Ti18Fe5Sn4 (Pm)

The starting structure is that of Zr18Co5Sn4 (Pm), with Co replaced by Fe, and Zr replaced by Ti.

Method
VASP relaxed the atoms and the lattice in PBE, with PBE PAW potentials (Ti_pv, Fe_pv, Sn_d), a 520 eV cutoff, Gaussian smearing of 0.1 eV and 4×9×2 k-points along the computed cell's own vectors. The spins are collinear and spin–orbit coupling is left out, so no moment has an orbital part. An atom's moment is the part within a sphere round it, so the atoms' moments needn't add up to the cell's.

Computing times, on virtual CPUs of a shared Intel Xeon server
Method | k-points | Work | Runs | Total CPU time
PBE (VASP) | 4×9×2 | 1 cell of 27 atoms, relaxed | 5 | 36 h
A total includes any relaxation, mostly from another method's geometry, and further runs for band edges, spin states, other properties or references, whose cells and meshes can differ.

The PBE formation energy is against the pure elements, each relaxed by the same method, and has no fitted corrections. In a test on known compounds, such values lay typically 0.05 eV per atom from measured enthalpies, and over 0.18 in one case of ten. It doesn't show whether the crystal is stable against other compounds.

Results
Net spin moment of the 27-atom cell: PBE gives 0.00 μB
Formation energy: PBE gives −0.271 eV/atom
Volume: PBE gives 16.76 Å³ per atom

In PBE the state given has no atom with a moment of 0.1 μB or more, and no gap or one of under 0.1 eV. Its spins started with sizes of 3 μB on Fe. The crystal was first relaxed from a start with parallel spins, and two other patterns of signs were then tried at that geometry. Both ended with much the same moments as the first. An order that wasn't tried may lie lower. The relaxation kept the symmetry of the atoms and their starting spins. Any distortions of under 0.02 Å were then averaged out.

Structure
The crystal is monoclinic (Pm). Its 27-atom cell in POSCAR format:
Ti18Fe5Sn4
1.0
7.4906 0 0.0041
0 3.1072 0
-3.7308 0 19.4394
Ti Fe Sn
18 5 4
Direct
0.7522 0 0.9975
0.426 0 0.3361
0.0922 0 0.6687
0.7441 0 0.2532
0.4159 0 0.5881
0.0773 0 0.9152
0.154 0 0.0764
0.8355 0 0.4178
0.5019 0 0.7468
0.0458 0.5 0.3358
0.731 0.5 0.6486
0.3928 0.5 0.9786
0.8696 0.5 0.1233
0.5807 0.5 0.4813
0.2458 0.5 0.8103
0.4191 0.5 0.2105
0.0285 0.5 0.5419
0.6906 0.5 0.8706
0.9952 0.5 0.9949
0.6687 0.5 0.3381
0.3327 0.5 0.6684
0.7821 0 0.557
0.4445 0 0.8863
0.5417 0 0.106
0.2328 0 0.4504
0.8901 0 0.7766
0.1091 0 0.2217

Spin moments in μB, in the same order of atoms:
PBE: 0.00 0.00 0.00 0.00 0.00 0.00 0.00 0.00 0.00 0.00 0.00 0.00 0.00 0.00 0.00 0.00 0.00 0.00 0.00 0.00 0.00 0.00 0.00 0.00 0.00 0.00 0.00